Relaxed structures: ZnTe

In ZnTe, one Zn atom in 12 was replaced by Ca or Sc. All runs used one cell of 24 atoms, in which the atoms and the lattice relaxed.

Ca substituting for Zn in ZnTe (P6422), 1 in 12, relaxed in r2SCAN (VASP):
{"group": "C222", "cell": {"a": 8.536, "b": 15.203, "c": 9.923}, "sites": [["Ca", "2a", 0, 0, 0], ["Te", "2c", 0, 0.5, 0.5], ["Te", "2d", 0, 0, 0.5], ["Te", "4k", 0.25, 0.25, 0.4911], ["Te", "8l", 0.1303, 0.1377, 0.8168], ["Te", "8l", 0.1312, 0.3775, 0.1633], ["Zn", "2b", 0, 0.5, 0], ["Zn", "4k", 0.25, 0.25, 0.0005], ["Zn", "8l", 0.1178, 0.3709, 0.6615], ["Zn", "8l", 0.1236, 0.1253, 0.3374]]}

Ca substituting for Zn in ZnTe (P6422), 1 in 12, relaxed in PBEsol (VASP):
{"group": "C222", "cell": {"a": 8.465, "b": 15.071, "c": 9.785}, "sites": [["Ca", "2a", 0, 0, 0], ["Te", "2c", 0, 0.5, 0.5], ["Te", "2d", 0, 0, 0.5], ["Te", "4k", 0.25, 0.25, 0.4906], ["Te", "8l", 0.13, 0.3772, 0.1638], ["Te", "8l", 0.1304, 0.1381, 0.8169], ["Zn", "2b", 0, 0.5, 0], ["Zn", "4k", 0.25, 0.25, 0.0018], ["Zn", "8l", 0.1175, 0.3704, 0.6603], ["Zn", "8l", 0.1242, 0.1246, 0.3366]]}

Sc substituting for Zn in ZnTe (P6422), 1 in 12, spin-polarized, relaxed in r2SCAN (VASP):
{"group": "C222", "cell": {"a": 8.538, "b": 15.036, "c": 9.909}, "sites": [["Sc", "2a", 0, 0, 0], ["Te", "2c", 0, 0.5, 0.5], ["Te", "2d", 0, 0, 0.5], ["Te", "4k", 0.25, 0.25, 0.495], ["Te", "8l", 0.127, 0.1315, 0.8252], ["Te", "8l", 0.1285, 0.3769, 0.1644], ["Zn", "2b", 0, 0.5, 0], ["Zn", "4k", 0.25, 0.25, 0.0017], ["Zn", "8l", 0.1201, 0.3728, 0.6624], ["Zn", "8l", 0.126, 0.1238, 0.3366]]}

Sc substituting for Zn in ZnTe (P6422), 1 in 12, spin-polarized, relaxed in PBEsol (VASP):
{"group": "C222", "cell": {"a": 8.447, "b": 14.868, "c": 9.817}, "sites": [["Sc", "2a", 0, 0, 0], ["Te", "2c", 0, 0.5, 0.5], ["Te", "2d", 0, 0, 0.5], ["Te", "4k", 0.25, 0.25, 0.4935], ["Te", "8l", 0.1282, 0.131, 0.8248], ["Te", "8l", 0.1287, 0.3769, 0.1638], ["Zn", "2b", 0, 0.5, 0], ["Zn", "4k", 0.25, 0.25, 0.0019], ["Zn", "8l", 0.1172, 0.371, 0.6612], ["Zn", "8l", 0.1258, 0.1233, 0.3356]]}
